Relaxed structures: TiPt8

The amount of Li in TiPt8 was varied, by putting it in place of one Pt atom (next to 11 Pt and 1 Ti) in cells of 27, 18 and 9 atoms. In each cell the atoms and the lattice relaxed.

TiPt8 (I4/mmm), relaxed in HSE12s:
{"group": "I4/mmm", "cell": {"a": 8.312, "c": 3.885}, "sites": [["Pt", "8h", 0.1615, 0.1615, 0.5], ["Pt", "8i", 0, 0.329, 0], ["Ti", "2a", 0, 0, 0]]}

Li substituting for Pt (next to 11 Pt and 1 Ti) in TiPt8 (I4/mmm), 4.17% Li, relaxed in r2SCAN:
{"group": "Imm2", "cell": {"a": 8.361, "b": 11.695, "c": 8.305}, "sites": [["Li", "2a", 0, 0, 0.6551], ["Pt", "2a", 0, 0, 0.3332], ["Pt", "4c", 0.1623, 0.5, 0.8387], ["Pt", "4c", 0.1643, 0.5, 0.1618], ["Pt", "4c", 0.1711, 0.5, 0.5013], ["Pt", "4d", 0, 0.3308, 0.6725], ["Pt", "4d", 0, 0.334, 0.3299], ["Pt", "8e", 0.1587, 0.1605, 0.8355], ["Pt", "8e", 0.1624, 0.1683, 0.1622], ["Pt", "8e", 0.1694, 0.1652, 0.5016], ["Ti", "2a", 0, 0, 0.0046], ["Ti", "4d", 0, 0.3326, 0.0007]]}

Li substituting for Pt (next to 11 Pt and 1 Ti) in TiPt8 (I4/mmm), 4.17% Li, relaxed in PBEsol:
{"group": "Imm2", "cell": {"a": 8.307, "b": 11.636, "c": 8.259}, "sites": [["Li", "2a", 0, 0, 0.656], ["Pt", "2a", 0, 0, 0.3331], ["Pt", "4c", 0.1626, 0.5, 0.8386], ["Pt", "4c", 0.1643, 0.5, 0.1621], ["Pt", "4c", 0.171, 0.5, 0.5011], ["Pt", "4d", 0, 0.331, 0.6721], ["Pt", "4d", 0, 0.3339, 0.3302], ["Pt", "8e", 0.1594, 0.1611, 0.8353], ["Pt", "8e", 0.1626, 0.1681, 0.1625], ["Pt", "8e", 0.1692, 0.1654, 0.5014], ["Ti", "2a", 0, 0, 0.0041], ["Ti", "4d", 0, 0.3326, 0.0007]]}

Li substituting for Pt (next to 11 Pt and 1 Ti) in TiPt8 (I4/mmm), 4.17% Li, relaxed in HSE06:
{"group": "Imm2", "cell": {"a": 8.338, "b": 11.643, "c": 8.282}, "sites": [["Li", "2a", 0, 0, 0.6547], ["Pt", "2a", 0, 0, 0.3331], ["Pt", "4c", 0.1621, 0.5, 0.8386], ["Pt", "4c", 0.1648, 0.5, 0.1616], ["Pt", "4c", 0.1711, 0.5, 0.5016], ["Pt", "4d", 0, 0.3311, 0.6726], ["Pt", "4d", 0, 0.3344, 0.3296], ["Pt", "8e", 0.1583, 0.1604, 0.8359], ["Pt", "8e", 0.1621, 0.1687, 0.1618], ["Pt", "8e", 0.1694, 0.165, 0.5017], ["Ti", "2a", 0, 0, 0.0049], ["Ti", "4d", 0, 0.3328, 0.0007]]}

Li substituting for Pt (next to 11 Pt and 1 Ti) in TiPt8 (I4/mmm), 4.17% Li, relaxed in HSE12s:
{"group": "Imm2", "cell": {"a": 8.326, "b": 11.616, "c": 8.267}, "sites": [["Li", "2a", 0, 0, 0.6543], ["Pt", "2a", 0, 0, 0.333], ["Pt", "4c", 0.1619, 0.5, 0.8386], ["Pt", "4c", 0.1649, 0.5, 0.1615], ["Pt", "4c", 0.1711, 0.5, 0.5018], ["Pt", "4d", 0, 0.3311, 0.6727], ["Pt", "4d", 0, 0.3345, 0.3295], ["Pt", "8e", 0.1581, 0.1602, 0.8361], ["Pt", "8e", 0.162, 0.1688, 0.1617], ["Pt", "8e", 0.1695, 0.165, 0.5017], ["Ti", "2a", 0, 0, 0.0053], ["Ti", "4d", 0, 0.3328, 0.0005]]}

Li substituting for Pt (next to 11 Pt and 1 Ti) in TiPt8 (I4/mmm), 6.25% Li, relaxed in r2SCAN:
18
Lattice="4.145 -4.193 1.9464 4.145 4.193 -1.9464 0 -0.0073 7.7701" pbc="T T T"
Li 2.852 0 0
Pt 5.519 0 0
Ti 8.242 0 0
Pt 1.356 -1.365 1.898
Pt 4.136 -1.435 1.948
Pt 6.952 -1.352 1.947
Pt 1.371 1.302 1.88
Pt 4.119 1.405 1.933
Pt 2.792 -2.811 3.901
Pt 2.71 -0.004 3.885
Pt 5.549 -0.004 3.885
Ti 8.286 -0.004 3.885
Pt 2.792 2.803 3.869
Pt 4.119 -1.412 5.837
Pt 6.952 1.345 5.823
Pt 4.136 1.427 5.822
Pt 1.371 -1.309 5.89
Pt 1.356 1.358 5.872

Li substituting for Pt (next to 11 Pt and 1 Ti) in TiPt8 (I4/mmm), 6.25% Li, relaxed in PBEsol:
18
Lattice="4.122 -4.1617 1.9365 4.122 4.1617 -1.9365 0 -0.0045 7.7366" pbc="T T T"
Li 2.829 0 0
Pt 5.49 0 0
Ti 8.201 0 0
Pt 1.348 -1.358 1.895
Pt 4.114 -1.422 1.939
Pt 6.91 -1.345 1.936
Pt 1.364 1.302 1.88
Pt 4.098 1.395 1.927
Pt 2.776 -2.789 3.88
Pt 2.699 -0.002 3.868
Pt 5.518 -0.002 3.868
Ti 8.24 -0.002 3.868
Pt 2.776 2.785 3.856
Pt 4.098 -1.4 5.81
Pt 6.91 1.341 5.8
Pt 1.348 1.354 5.842
Pt 4.114 1.418 5.798
Pt 1.364 -1.307 5.856

Li substituting for Pt (next to 11 Pt and 1 Ti) in TiPt8 (I4/mmm), 6.25% Li, relaxed in HSE06:
18
Lattice="4.1306 -4.1896 1.94 4.1306 4.1896 -1.94 0 -0.0138 7.7306" pbc="T T T"
Li 2.846 0 0
Pt 5.505 0 0
Ti 8.212 0 0
Pt 2.803 2.837 0
Pt 1.352 -1.356 1.882
Pt 4.117 -1.428 1.937
Pt 1.364 1.297 1.864
Pt 4.104 1.404 1.922
Pt 2.784 2.795 3.848
Pt 2.784 -2.808 3.883
Pt 2.697 -0.007 3.865
Pt 5.526 -0.007 3.865
Ti 8.258 -0.007 3.865
Pt 4.104 -1.418 5.809
Pt 1.352 1.342 5.848
Pt 4.117 1.414 5.793
Pt 1.364 -1.311 5.867
Pt 2.803 -2.851 7.73

Li substituting for Pt (next to 11 Pt and 1 Ti) in TiPt8 (I4/mmm), 6.25% Li, relaxed in HSE12s:
18
Lattice="4.1227 -4.1854 1.9367 4.1227 4.1854 -1.9367 0 -0.0159 7.7125" pbc="T T T"
Li 2.845 0 0
Pt 5.496 0 0
Ti 8.194 0 0
Pt 2.799 2.835 0
Pt 1.349 -1.352 1.874
Pt 4.107 -1.424 1.932
Pt 1.361 1.294 1.855
Pt 4.096 1.404 1.916
Pt 2.779 2.789 3.838
Pt 2.779 -2.805 3.875
Pt 2.688 -0.008 3.856
Pt 5.516 -0.008 3.856
Ti 8.243 -0.008 3.856
Pt 4.096 -1.42 5.796
Pt 1.349 1.336 5.838
Pt 4.107 1.408 5.78
Pt 1.361 -1.31 5.857
Pt 2.799 -2.851 7.712

Li substituting for Pt (next to 11 Pt and 1 Ti) in TiPt8 (I4/mmm), 12.5% Li, relaxed in r2SCAN:
9
Lattice="0 0 -3.8738 4.1058 -4.2 -1.9369 -4.1058 -4.2 -1.9369" pbc="T T T"
Pt -1.339 -7.01 -5.811
Pt -0.031 -5.617 -3.874
Pt -2.748 -5.519 -3.874
Pt -2.748 -2.881 -3.874
Pt -0.031 -2.783 -3.874
Li -1.29 -4.2 -1.937
Pt 1.355 -4.2 -1.937
Ti 4.064 -4.2 -1.937
Pt -1.339 -1.39 -1.937

Li substituting for Pt (next to 11 Pt and 1 Ti) in TiPt8 (I4/mmm), 12.5% Li, relaxed in PBEsol:
9
Lattice="0 0 -3.862 4.0828 -4.1637 -1.931 -4.0828 -4.1637 -1.931" pbc="T T T"
Pt -1.333 -6.949 -5.793
Pt -0.028 -5.569 -3.862
Pt -2.733 -5.481 -3.862
Pt -2.733 -2.846 -3.862
Pt -0.028 -2.758 -3.862
Li -1.291 -4.164 -1.931
Pt 1.348 -4.164 -1.931
Ti 4.048 -4.164 -1.931
Pt -1.333 -1.378 -1.931

Li substituting for Pt (next to 11 Pt and 1 Ti) in TiPt8 (I4/mmm), 12.5% Li, relaxed in HSE06:
9
Lattice="0 0 -3.856 4.0948 -4.1933 -1.928 -4.0948 -4.1933 -1.928" pbc="T T T"
Pt -1.331 -6.998 -5.784
Pt -0.033 -5.608 -3.856
Pt -2.742 -5.506 -3.856
Pt -2.742 -2.881 -3.856
Pt -0.033 -2.779 -3.856
Li -1.285 -4.193 -1.928
Pt 1.354 -4.193 -1.928
Ti 4.047 -4.193 -1.928
Pt -1.331 -1.388 -1.928

Li substituting for Pt (next to 11 Pt and 1 Ti) in TiPt8 (I4/mmm), 12.5% Li, relaxed in HSE12s:
9
Lattice="0 0 -3.8436 4.089 -4.1916 -1.9218 -4.089 -4.1916 -1.9218" pbc="T T T"
Pt -1.328 -6.996 -5.765
Pt -0.035 -5.604 -3.844
Pt -2.739 -5.5 -3.844
Pt -2.739 -2.883 -3.844
Pt -0.035 -2.78 -3.844
Li -1.279 -4.192 -1.922
Pt 1.354 -4.192 -1.922
Ti 4.038 -4.192 -1.922
Pt -1.328 -1.387 -1.922
